Relaxed structures: InAl4P4As

One point defect at a time was put into InAl4P4As: In-on-Al antisite (site 2 of 4); As vacancy; In vacancy. The perfect cell has 40 atoms. Its lattice was held, and the atoms relaxed.

InAl4P4As (R3m), relaxed in r2SCAN+D3(BJ)-ATM:
{"group": "R3m", "cell": {"a": 3.946, "c": 48.411}, "sites": [["Al", "3a", 0, 0, 0.0007], ["Al", "3a", 0, 0, 0.2017], ["Al", "3a", 0, 0, 0.3984], ["Al", "3a", 0, 0, 0.5993], ["As", "3a", 0, 0, 0.9501], ["In", "3a", 0, 0, 0.7996], ["P", "3a", 0, 0, 0.1533], ["P", "3a", 0, 0, 0.3495], ["P", "3a", 0, 0, 0.5505], ["P", "3a", 0, 0, 0.747]]}

A neutral In-on-Al antisite (site 2 of 4) in InAl4P4As (R3m), 40-atom cell, relaxed in r2SCAN:
{"group": "R3m", "cell": {"a": 7.92, "c": 48.574}, "sites": [["Al", "3a", 0, 0, 0.4016], ["Al", "3a", 0, 0, 0.7974], ["Al", "3a", 0, 0, 0.9992], ["Al", "9b", 0.0002, 0.5001, 0.6016], ["Al", "9b", 0.0008, 0.5004, 0.7984], ["Al", "9b", 0.0026, 0.5013, 0.0001], ["Al", "9b", 0.1671, 0.3342, 0.734], ["As", "3a", 0, 0, 0.0496], ["As", "9b", 0.0019, 0.501, 0.0504], ["In", "3a", 0, 0, 0.2007], ["In", "3a", 0, 0, 0.6017], ["In", "9b", 0.168, 0.336, 0.5329], ["P", "3a", 0, 0, 0.2531], ["P", "3a", 0, 0, 0.4502], ["P", "3a", 0, 0, 0.6537], ["P", "3a", 0, 0, 0.8454], ["P", "9b", 0.0011, 0.5005, 0.8468], ["P", "9b", 0.1668, 0.3336, 0.9839], ["P", "9b", 0.1672, 0.3344, 0.7827], ["P", "9b", 0.1745, 0.3491, 0.5851]]}

A neutral In-on-Al antisite (site 2 of 4) in InAl4P4As (R3m), 40-atom cell, relaxed in PBEsol:
{"group": "R3m", "cell": {"a": 7.906, "c": 48.446}, "sites": [["Al", "3a", 0, 0, 0.4017], ["Al", "3a", 0, 0, 0.7974], ["Al", "3a", 0, 0, 0.9991], ["Al", "9b", 0, 0.5, 0.6015], ["Al", "9b", 0.0009, 0.5004, 0.7984], ["Al", "9b", 0.0028, 0.5014, 0], ["Al", "9b", 0.1671, 0.3343, 0.734], ["As", "3a", 0, 0, 0.0496], ["As", "9b", 0.002, 0.501, 0.0504], ["In", "3a", 0, 0, 0.2007], ["In", "3a", 0, 0, 0.6016], ["In", "9b", 0.168, 0.336, 0.5329], ["P", "3a", 0, 0, 0.253], ["P", "3a", 0, 0, 0.4504], ["P", "3a", 0, 0, 0.6536], ["P", "3a", 0, 0, 0.8455], ["P", "9b", 0.0011, 0.5006, 0.8469], ["P", "9b", 0.1668, 0.3336, 0.9838], ["P", "9b", 0.1672, 0.3345, 0.7828], ["P", "9b", 0.1743, 0.3486, 0.585]]}

A neutral In-on-Al antisite (site 2 of 4) in InAl4P4As (R3m), 40-atom cell, relaxed in r2SCAN+D3(BJ)-ATM:
{"group": "R3m", "cell": {"a": 7.892, "c": 48.411}, "sites": [["Al", "3a", 0, 0, 0.0008], ["Al", "3a", 0, 0, 0.2027], ["Al", "3a", 0, 0, 0.5984], ["Al", "9b", 0.0009, 0.5004, 0.5994], ["Al", "9b", 0.1667, 0.3334, 0.7317], ["Al", "9b", 0.1671, 0.3342, 0.535], ["Al", "9b", 0.168, 0.336, 0.3333], ["As", "3a", 0, 0, 0.9504], ["As", "9b", 0.1677, 0.3353, 0.2829], ["In", "3a", 0, 0, 0.3983], ["In", "3a", 0, 0, 0.7993], ["In", "9b", 0.0027, 0.5013, 0.8004], ["P", "3a", 0, 0, 0.1546], ["P", "3a", 0, 0, 0.3463], ["P", "3a", 0, 0, 0.5498], ["P", "3a", 0, 0, 0.7468], ["P", "9b", 0.0003, 0.5001, 0.3494], ["P", "9b", 0.0011, 0.5006, 0.5507], ["P", "9b", 0.0158, 0.5079, 0.7482], ["P", "9b", 0.1672, 0.3344, 0.4866]]}

A neutral As vacancy in InAl4P4As (R3m), 40-atom cell, spin-polarized, relaxed in r2SCAN:
{"group": "R3m", "cell": {"a": 7.92, "c": 48.574}, "sites": [["Al", "3a", 0, 0, 0.1016], ["Al", "3a", 0, 0, 0.2958], ["Al", "3a", 0, 0, 0.5064], ["Al", "3a", 0, 0, 0.9007], ["Al", "9b", 0.0014, 0.5007, 0.4993], ["Al", "9b", 0.0016, 0.5008, 0.298], ["Al", "9b", 0.0047, 0.5023, 0.1029], ["Al", "9b", 0.1738, 0.3476, 0.2317], ["As", "9b", 0.0007, 0.5004, 0.5496], ["In", "3a", 0, 0, 0.7018], ["In", "9b", 0.1678, 0.3356, 0.0333], ["P", "3a", 0, 0, 0.1505], ["P", "3a", 0, 0, 0.345], ["P", "3a", 0, 0, 0.755], ["P", "3a", 0, 0, 0.9497], ["P", "9b", 0.0025, 0.5013, 0.3468], ["P", "9b", 0.0074, 0.5037, 0.1523], ["P", "9b", 0.1671, 0.3343, 0.0863], ["P", "9b", 0.1692, 0.3384, 0.2811]]}

A neutral As vacancy in InAl4P4As (R3m), 40-atom cell, spin-polarized, relaxed in PBEsol:
{"group": "R3m", "cell": {"a": 7.906, "c": 48.446}, "sites": [["Al", "3a", 0, 0, 0.0075], ["Al", "3a", 0, 0, 0.4007], ["Al", "3a", 0, 0, 0.6014], ["Al", "3a", 0, 0, 0.7952], ["Al", "9b", 0.0018, 0.5009, 0.9992], ["Al", "9b", 0.002, 0.501, 0.7981], ["Al", "9b", 0.0057, 0.5028, 0.603], ["Al", "9b", 0.1764, 0.3528, 0.7313], ["As", "9b", 0, 0.5, 0.0496], ["In", "3a", 0, 0, 0.2022], ["In", "9b", 0.1681, 0.3362, 0.5332], ["P", "3a", 0, 0, 0.2554], ["P", "3a", 0, 0, 0.4499], ["P", "3a", 0, 0, 0.6505], ["P", "3a", 0, 0, 0.8446], ["P", "9b", 0.0033, 0.5016, 0.847], ["P", "9b", 0.0095, 0.5047, 0.6525], ["P", "9b", 0.1672, 0.3345, 0.5861], ["P", "9b", 0.1697, 0.3393, 0.7809]]}

A neutral As vacancy in InAl4P4As (R3m), 40-atom cell, spin-polarized, relaxed in r2SCAN+D3(BJ)-ATM:
{"group": "R3m", "cell": {"a": 7.892, "c": 48.411}, "sites": [["Al", "3a", 0, 0, 0.2045], ["Al", "3a", 0, 0, 0.3985], ["Al", "3a", 0, 0, 0.5993], ["Al", "3a", 0, 0, 0.993], ["Al", "9b", 0.0159, 0.5079, 0.6018], ["Al", "9b", 0.1675, 0.3349, 0.334], ["Al", "9b", 0.1676, 0.3351, 0.5353], ["Al", "9b", 0.1692, 0.3385, 0.7303], ["As", "9b", 0.167, 0.3339, 0.2837], ["In", "3a", 0, 0, 0.798], ["In", "9b", 0.0025, 0.5013, 0.8], ["P", "3a", 0, 0, 0.1553], ["P", "3a", 0, 0, 0.3495], ["P", "3a", 0, 0, 0.5503], ["P", "3a", 0, 0, 0.7448], ["P", "9b", 0.0011, 0.5005, 0.7471], ["P", "9b", 0.0055, 0.5027, 0.5524], ["P", "9b", 0.1681, 0.3362, 0.4865], ["P", "9b", 0.1708, 0.3417, 0.6809]]}

A neutral In vacancy in InAl4P4As (R3m), 40-atom cell, spin-polarized, relaxed in r2SCAN:
{"group": "R3m", "cell": {"a": 7.92, "c": 48.574}, "sites": [["Al", "3a", 0, 0, 0.1013], ["Al", "3a", 0, 0, 0.298], ["Al", "3a", 0, 0, 0.4989], ["Al", "3a", 0, 0, 0.9018], ["Al", "9b", 0.0004, 0.5002, 0.4991], ["Al", "9b", 0.0035, 0.5017, 0.2998], ["Al", "9b", 0.0047, 0.5024, 0.1007], ["Al", "9b", 0.1667, 0.3335, 0.2341], ["As", "3a", 0, 0, 0.5495], ["As", "9b", 0.0014, 0.5007, 0.5499], ["In", "9b", 0.0066, 0.5033, 0.6989], ["P", "3a", 0, 0, 0.1504], ["P", "3a", 0, 0, 0.3465], ["P", "3a", 0, 0, 0.7554], ["P", "3a", 0, 0, 0.951], ["P", "9b", 0.0012, 0.5006, 0.752], ["P", "9b", 0.0382, 0.5191, 0.3483], ["P", "9b", 0.1668, 0.3337, 0.4834], ["P", "9b", 0.1671, 0.3342, 0.2828]]}

A neutral In vacancy in InAl4P4As (R3m), 40-atom cell, spin-polarized, relaxed in PBEsol:
{"group": "R3m", "cell": {"a": 7.906, "c": 48.446}, "sites": [["Al", "3a", 0, 0, 0.4028], ["Al", "3a", 0, 0, 0.601], ["Al", "3a", 0, 0, 0.7981], ["Al", "3a", 0, 0, 0.9982], ["Al", "9b", 0.0009, 0.5005, 0.9988], ["Al", "9b", 0.0016, 0.5008, 0.5999], ["Al", "9b", 0.0051, 0.5026, 0.8008], ["Al", "9b", 0.1669, 0.3338, 0.7343], ["As", "3a", 0, 0, 0.0491], ["As", "9b", 0.0025, 0.5012, 0.0499], ["In", "9b", 0.0108, 0.5054, 0.1985], ["P", "3a", 0, 0, 0.2533], ["P", "3a", 0, 0, 0.4523], ["P", "3a", 0, 0, 0.6503], ["P", "3a", 0, 0, 0.8467], ["P", "9b", 0.0014, 0.5007, 0.2516], ["P", "9b", 0.0536, 0.5268, 0.8494], ["P", "9b", 0.1672, 0.3343, 0.9829], ["P", "9b", 0.1675, 0.3349, 0.7831]]}

A neutral In vacancy in InAl4P4As (R3m), 40-atom cell, spin-polarized, relaxed in r2SCAN+D3(BJ)-ATM:
{"group": "R3m", "cell": {"a": 7.892, "c": 48.411}, "sites": [["Al", "3a", 0, 0, 0.0013], ["Al", "3a", 0, 0, 0.2021], ["Al", "3a", 0, 0, 0.3987], ["Al", "3a", 0, 0, 0.5979], ["Al", "9b", 0.0003, 0.5002, 0.5992], ["Al", "9b", 0.167, 0.3339, 0.3343], ["Al", "9b", 0.1687, 0.3375, 0.5333], ["Al", "9b", 0.1689, 0.3378, 0.7329], ["As", "3a", 0, 0, 0.9506], ["As", "9b", 0.1675, 0.335, 0.2835], ["In", "9b", 0.1707, 0.3414, 0.1346], ["P", "3a", 0, 0, 0.1535], ["P", "3a", 0, 0, 0.3496], ["P", "3a", 0, 0, 0.5485], ["P", "3a", 0, 0, 0.7452], ["P", "9b", 0.0006, 0.5003, 0.3501], ["P", "9b", 0.0011, 0.5006, 0.5505], ["P", "9b", 0.1674, 0.3347, 0.0814], ["P", "9b", 0.1884, 0.3769, 0.4846]]}
